Relaxed structures: Si7C6Ge

Hydrostatic pressure was applied to Si7C6Ge. The atoms and the lattice relaxed at each pressure.

Si7C6Ge (Cm), unstable to distortion according to a learned potential, relaxed in PBEsol (GPAW):
{"group": "Cm", "cell": {"a": 11.045, "b": 3.072, "c": 9.855, "beta": 97.0}, "sites": [["C", "2a", 0.0267, 0, 0.0009], ["C", "2a", 0.0814, 0.5, 0.3053], ["C", "2a", 0.158, 0.5, 0.4506], ["C", "2a", 0.2127, 0.5, 0.8161], ["C", "2a", 0.2556, 0, 0.7408], ["C", "2a", 0.4032, 0, 0.7463], ["Ge", "2a", 0.3413, 0.5, 0.9777], ["Si", "2a", 0.0504, 0.5, 0.8924], ["Si", "2a", 0.0966, 0, 0.1905], ["Si", "2a", 0.1426, 0, 0.5676], ["Si", "2a", 0.288, 0, 0.1368], ["Si", "2a", 0.3279, 0.5, 0.4489], ["Si", "2a", 0.4174, 0, 0.3252], ["Si", "2a", 0.4483, 0.5, 0.651]]}

Si7C6Ge (Cm), at 2 GPa, relaxed in r2SCAN (VASP):
{"group": "Cm", "cell": {"a": 10.997, "b": 3.084, "c": 9.813, "beta": 96.96}, "sites": [["C", "2a", 0.0251, 0, 0.0004], ["C", "2a", 0.0802, 0.5, 0.3037], ["C", "2a", 0.1592, 0.5, 0.4519], ["C", "2a", 0.2128, 0.5, 0.819], ["C", "2a", 0.2557, 0, 0.7401], ["C", "2a", 0.4064, 0, 0.7448], ["Ge", "2a", 0.3396, 0.5, 0.9805], ["Si", "2a", 0.0491, 0.5, 0.8932], ["Si", "2a", 0.0974, 0, 0.1899], ["Si", "2a", 0.1426, 0, 0.5676], ["Si", "2a", 0.2883, 0, 0.1367], ["Si", "2a", 0.3286, 0.5, 0.4476], ["Si", "2a", 0.4167, 0, 0.3252], ["Si", "2a", 0.4483, 0.5, 0.6493]]}

Si7C6Ge (Cm), at 2 GPa, relaxed in PBEsol (GPAW):
{"group": "Cm", "cell": {"a": 11.008, "b": 3.056, "c": 9.822, "beta": 96.98}, "sites": [["C", "2a", 0.0269, 0, 0.001], ["C", "2a", 0.0815, 0.5, 0.3053], ["C", "2a", 0.1579, 0.5, 0.4507], ["C", "2a", 0.2124, 0.5, 0.8158], ["C", "2a", 0.2553, 0, 0.7407], ["C", "2a", 0.4032, 0, 0.7467], ["Ge", "2a", 0.3414, 0.5, 0.9772], ["Si", "2a", 0.0506, 0.5, 0.8923], ["Si", "2a", 0.0965, 0, 0.1904], ["Si", "2a", 0.1425, 0, 0.5676], ["Si", "2a", 0.2879, 0, 0.1367], ["Si", "2a", 0.3278, 0.5, 0.4493], ["Si", "2a", 0.4175, 0, 0.3251], ["Si", "2a", 0.4486, 0.5, 0.6512]]}

Si7C6Ge (Cm), at 4 GPa, relaxed in r2SCAN (VASP):
{"group": "Cm", "cell": {"a": 10.97, "b": 3.066, "c": 9.782, "beta": 96.97}, "sites": [["C", "2a", 0.0255, 0, 0.0006], ["C", "2a", 0.0803, 0.5, 0.3037], ["C", "2a", 0.159, 0.5, 0.4519], ["C", "2a", 0.2125, 0.5, 0.8186], ["C", "2a", 0.2553, 0, 0.7402], ["C", "2a", 0.4062, 0, 0.7452], ["Ge", "2a", 0.3401, 0.5, 0.9799], ["Si", "2a", 0.0494, 0.5, 0.893], ["Si", "2a", 0.0974, 0, 0.1899], ["Si", "2a", 0.1423, 0, 0.5677], ["Si", "2a", 0.2883, 0, 0.1369], ["Si", "2a", 0.3284, 0.5, 0.4479], ["Si", "2a", 0.417, 0, 0.3252], ["Si", "2a", 0.4484, 0.5, 0.6494]]}

Si7C6Ge (Cm), at 4 GPa, relaxed in PBEsol (GPAW):
{"group": "Cm", "cell": {"a": 10.974, "b": 3.041, "c": 9.791, "beta": 96.97}, "sites": [["C", "2a", 0.0271, 0, 0.0011], ["C", "2a", 0.0816, 0.5, 0.3053], ["C", "2a", 0.1577, 0.5, 0.4507], ["C", "2a", 0.2122, 0.5, 0.8155], ["C", "2a", 0.2551, 0, 0.7407], ["C", "2a", 0.4031, 0, 0.7471], ["Ge", "2a", 0.3416, 0.5, 0.9767], ["Si", "2a", 0.0508, 0.5, 0.8921], ["Si", "2a", 0.0964, 0, 0.1903], ["Si", "2a", 0.1424, 0, 0.5677], ["Si", "2a", 0.2879, 0, 0.1366], ["Si", "2a", 0.3277, 0.5, 0.4496], ["Si", "2a", 0.4176, 0, 0.325], ["Si", "2a", 0.4488, 0.5, 0.6514]]}

Si7C6Ge (Cm), at 8 GPa, relaxed in r2SCAN (VASP):
{"group": "Cm", "cell": {"a": 10.909, "b": 3.036, "c": 9.722, "beta": 96.96}, "sites": [["C", "2a", 0.0259, 0, 0.0009], ["C", "2a", 0.0806, 0.5, 0.3037], ["C", "2a", 0.1586, 0.5, 0.452], ["C", "2a", 0.2121, 0.5, 0.818], ["C", "2a", 0.2549, 0, 0.7402], ["C", "2a", 0.406, 0, 0.7458], ["Ge", "2a", 0.3406, 0.5, 0.9791], ["Si", "2a", 0.0497, 0.5, 0.8928], ["Si", "2a", 0.0973, 0, 0.1898], ["Si", "2a", 0.142, 0, 0.5678], ["Si", "2a", 0.2883, 0, 0.137], ["Si", "2a", 0.328, 0.5, 0.4482], ["Si", "2a", 0.4173, 0, 0.3252], ["Si", "2a", 0.4486, 0.5, 0.6497]]}

Si7C6Ge (Cm), at 8 GPa, relaxed in PBEsol (GPAW):
{"group": "Cm", "cell": {"a": 10.916, "b": 3.006, "c": 9.741, "beta": 97.0}, "sites": [["C", "2a", 0.0277, 0, 0.0015], ["C", "2a", 0.0819, 0.5, 0.3052], ["C", "2a", 0.1574, 0.5, 0.4507], ["C", "2a", 0.2116, 0.5, 0.8147], ["C", "2a", 0.2545, 0, 0.7408], ["C", "2a", 0.4027, 0, 0.748], ["Ge", "2a", 0.3422, 0.5, 0.9755], ["Si", "2a", 0.0512, 0.5, 0.8917], ["Si", "2a", 0.0963, 0, 0.1901], ["Si", "2a", 0.1419, 0, 0.5679], ["Si", "2a", 0.2878, 0, 0.1363], ["Si", "2a", 0.3275, 0.5, 0.4507], ["Si", "2a", 0.418, 0, 0.3248], ["Si", "2a", 0.4493, 0.5, 0.6521]]}
